Relaxed structures: ScInSiGeO7

The Si and Ge atoms of ScInSiGeO7 were arranged in different patterns on the sites that they share. All patterns used one cell of 22 atoms with 4 of these sites, and the atoms and the lattice relaxed.

ScInSiGeO7 (P1), relaxed in r2SCAN (VASP):
22
Lattice="-1.4561 3.8369 -5.186 -4.0708 -5.4118 0.0134 -4.1241 1.5622 5.1832" pbc="T T T"
Si -3.109 2.967 -4.019
O -6.266 -1.349 -3.194
O -4.258 2.265 -3.076
O -4.176 -0.216 -2.146
O -1.807 1.508 -2.037
In -4.803 -2.126 -1.575
Ge -3.204 0.894 -1.197
O -3.406 -3.329 -0.328
O -4.161 2.076 -0.336
O -7.318 -0.149 0.009
O -2.493 -0.142 0.004
O -5.5 -1.995 0.464
O -6.255 3.411 0.456
Si -6.478 -0.876 1.173
Sc -4.099 -3.237 1.615
Sc -4.854 2.168 1.607
O -5.565 0.219 1.983
O -7.627 -1.578 2.116
O -3.475 1.353 3.032
O -5.176 -2.335 3.154
In -4.101 -0.557 3.603
Ge -6.573 -2.949 3.994

ScInSiGeO7 (C2), C2 order with 100% unlike pairs, relaxed in PBE (VASP):
{"group": "C2", "cell": {"a": 10.516, "b": 8.785, "c": 6.669, "beta": 115.46}, "sites": [["Ge", "4c", 0.1995, 0.4974, 0.9703], ["In", "2a", 0, 0.1894, 0], ["In", "2b", 0, 0.6938, 0.5], ["O", "4c", 0.0997, 0.3306, 0.8531], ["O", "4c", 0.1016, 0.6665, 0.8704], ["O", "4c", 0.1093, 0.8438, 0.3666], ["O", "4c", 0.112, 0.1517, 0.39], ["O", "4c", 0.1314, 0.9966, 0.0217], ["O", "4c", 0.1453, 0.4955, 0.5555], ["O", "4c", 0.2323, 0.4808, 0.2504], ["Sc", "2a", 0, 0.813, 0], ["Sc", "2b", 0, 0.3027, 0.5], ["Si", "4c", 0.2077, 0.9957, 0.4815]]}

ScInSiGeO7 (C2), C2 order with 0% unlike pairs, relaxed in r2SCAN (VASP):
{"group": "C2", "cell": {"a": 10.405, "b": 8.68, "c": 6.638, "beta": 115.66}, "sites": [["Ge", "4c", 0.0453, 0.2437, 0.2783], ["In", "4c", 0.2411, 0.9434, 0.2427], ["O", "2a", 0, 0.1971, 0], ["O", "2b", 0, 0.7445, 0.5], ["O", "4c", 0.1041, 0.7467, 0.214], ["O", "4c", 0.1195, 0.2504, 0.7105], ["O", "4c", 0.1414, 0.4137, 0.3653], ["O", "4c", 0.1431, 0.9046, 0.87], ["O", "4c", 0.1445, 0.5954, 0.8781], ["O", "4c", 0.1474, 0.08, 0.4042], ["Sc", "4c", 0.2432, 0.56, 0.239], ["Si", "4c", 0.0468, 0.7492, 0.7653]]}

ScInSiGeO7 (C2), C2 order with 0% unlike pairs, relaxed in PBE (VASP):
{"group": "C2", "cell": {"a": 10.483, "b": 8.775, "c": 6.694, "beta": 115.5}, "sites": [["Ge", "4c", 0.0459, 0.2438, 0.2774], ["In", "4c", 0.2408, 0.9433, 0.2416], ["O", "2a", 0, 0.1925, 0], ["O", "2b", 0, 0.7432, 0.5], ["O", "4c", 0.1038, 0.7468, 0.2134], ["O", "4c", 0.1193, 0.2503, 0.71], ["O", "4c", 0.1417, 0.414, 0.3621], ["O", "4c", 0.1437, 0.9048, 0.8679], ["O", "4c", 0.145, 0.596, 0.8796], ["O", "4c", 0.1491, 0.081, 0.4057], ["Sc", "4c", 0.243, 0.5609, 0.239], ["Si", "4c", 0.0474, 0.7494, 0.7652]]}
